Relaxed structures: SnGa4Se7

One point defect at a time was put into SnGa4Se7: Ga vacancy (site 3 of 4); Se vacancy (site 6 of 7); Sn-on-Se antisite (site 6 of 7). The perfect cell has 24 atoms. Its lattice was held, and the atoms relaxed.

SnGa4Se7 (Pc), relaxed in PBEsol (VASP):
{"group": "Pc", "cell": {"a": 7.565, "b": 6.665, "c": 13.022, "beta": 106.99}, "sites": [["Ga", "2a", 0.3884, 0.0721, 0.9366], ["Ga", "2a", 0.5183, 0.2465, 0.6974], ["Ga", "2a", 0.6403, 0.424, 0.4324], ["Ga", "2a", 0.8913, 0.0625, 0.9386], ["Se", "2a", 0.1626, 0.2726, 0.9847], ["Se", "2a", 0.2813, 0.046, 0.742], ["Se", "2a", 0.3999, 0.2703, 0.5006], ["Se", "2a", 0.502, 0.4134, 0.2445], ["Se", "2a", 0.6816, 0.2439, 0.0188], ["Se", "2a", 0.8006, 0.0565, 0.7439], ["Se", "2a", 0.9395, 0.2759, 0.5044], ["Sn", "2a", 0.0498, 0.3665, 0.7446]]}

A neutral Ga vacancy (site 3 of 4) in SnGa4Se7 (Pc), 24-atom cell, relaxed in PBEsol (VASP):
23
Lattice="0 -6.6647 0 -7.5653 0 0.0218 -3.7969 0 -12.4435" pbc="T T T"
Se -5.281 -5.166 -12.42
Se -6.93 -2.17 -12.152
Ga -10.921 -6.488 -11.76
Ga -9.1 -3.051 -11.73
Ga -7.186 -6.516 -11.645
Sn -5.162 -4.094 -9.855
Se -9.787 -2.876 -9.455
Se -3.579 -6.419 -9.357
Se -7.125 -6.168 -9.275
Ga -9.201 -5.078 -8.804
Se -8.521 -4.666 -6.494
Se -3.011 -1.47 -6.364
Se -6.767 -1.517 -5.829
Ga -8.719 -0.152 -5.471
Se -4.855 -4.645 -5.352
Ga -2.718 -3.612 -5.177
Ga -4.733 -0.332 -4.997
Se -1.415 -6.529 -3.1
Se -1.518 -3.575 -3.051
Sn -7.171 -1.781 -3.086
Se -4.676 -1.332 -2.806
Se -5.232 -5.314 -0.325
Se -7.316 -2.048 -0.249

A neutral Se vacancy (site 6 of 7) in SnGa4Se7 (Pc), 24-atom cell, relaxed in PBEsol (VASP):
23
Lattice="0 -6.6647 0 -7.5653 0 0.0218 -3.7969 0 -12.4435" pbc="T T T"
Se -5.063 -4.823 -12.3
Se -10.879 -1.827 -12.275
Ga -6.934 -6.165 -11.679
Ga -10.748 -6.149 -11.618
Ga -8.778 -2.812 -11.568
Se -6.868 -6.357 -9.254
Se -3.213 -6.253 -9.231
Sn -5.137 -4.204 -9.157
Se -8.418 -2.75 -9.235
Ga -8.811 -5.003 -8.621
Se -3.26 -1.61 -6.409
Se -5.303 -4.823 -6.307
Se -8.721 -4.846 -6.193
Ga -5.41 -0.507 -5.565
Ga -8.391 -0.599 -5.538
Ga -3.272 -3.852 -5.439
Se -3.053 -3.954 -3.076
Se -5.258 -0.413 -3.099
Se -1.22 -0.362 -3.078
Sn -7.077 -2.444 -2.554
Ga -3.235 -1.651 -2.625
Se -5.061 -5.011 -0.234
Se -3.021 -1.749 -0.13

A neutral Sn-on-Se antisite (site 6 of 7) in SnGa4Se7 (Pc), 24-atom cell, relaxed in PBEsol (VASP):
24
Lattice="0 -6.6647 0 -7.5653 0 0.0218 -3.7969 0 -12.4435" pbc="T T T"
Se -6.917 -1.847 -12.386
Se -5.123 -4.922 -12.204
Ga -10.809 -6.27 -11.594
Ga -8.991 -2.918 -11.605
Ga -6.972 -6.259 -11.522
Se -9.358 -2.843 -9.256
Se -3.276 -6.435 -9.186
Se -6.887 -6.232 -9.059
Sn -4.833 -4.112 -9.064
Ga -8.941 -5.07 -8.511
Sn -6.801 -1.889 -7.166
Se -3.06 -1.546 -6.313
Se -5.084 -4.636 -6.238
Se -8.622 -4.834 -6.123
Ga -5.153 -0.415 -5.653
Ga -8.541 -0.624 -5.475
Ga -3.084 -3.736 -5.288
Se -5.137 -0.323 -3.135
Se -1.183 -0.267 -3.028
Se -2.881 -3.871 -2.935
Sn -6.998 -2.332 -2.768
Ga -3.182 -1.576 -2.49
Se -5.085 -5.147 -0.168
Se -7.184 -1.874 -0.031
